Cs2FeAsI (Ima2)

Cs2FeAsI was modelled from Cs2CoAsI (Ima2; itself made from Cs2MnSe2 by substitution) by replacing Co by Fe.

We optimised the atoms and lattice with plane-wave LDA in VASP, keeping the symmetry. For comparison we relaxed it with the machine-learned potential PET-OMat-S.

Computing times, on virtual CPUs of a shared server
Method | k-points | One run
LDA (VASP) | 7×7×7 | 3.9 min on 16 CPUs
PET-OMat-S | n/a | under 1 s on 1 CPU
One run is the wall time to compute the 10-atom cell from scratch, at fixed geometry with those k-points, plus any analysis of its bands, orbitals and charges, which differs between methods.

The formation energy's elemental references include the I2 molecule. The spins were started parallel, and another order may lie lower.

data_Cs2FeAsI
_symmetry_space_group_name_H-M 'Ima2'
_symmetry_Int_Tables_number 46
_cell_length_a 6.142
_cell_length_b 14.217
_cell_length_c 7.882
_cell_angle_alpha 90
_cell_angle_beta 90
_cell_angle_gamma 90
loop_
_atom_site_label
_atom_site_fract_x
_atom_site_fract_y
_atom_site_fract_z
Fe1 0 0 0.2286
As1 0.25 0.0789 0.0692
I1 0.75 0.0928 0.4369
Cs1 0.25 0.6458 0.4131
Cs2 0.25 0.3376 0.1023

Property | LDA | PET-OMat-S
Formation energy (eV/atom) | −0.498 | −0.449
Spin moment per atom (μB) | 0.41 | n/a
Volume per atom (Å³) | 34.41 | 42.70
Bulk modulus (GPa) | n/a | 8

It has no band gap in LDA.

At 0 K, PET-OMat-S finds no imaginary vibration at the zone centre.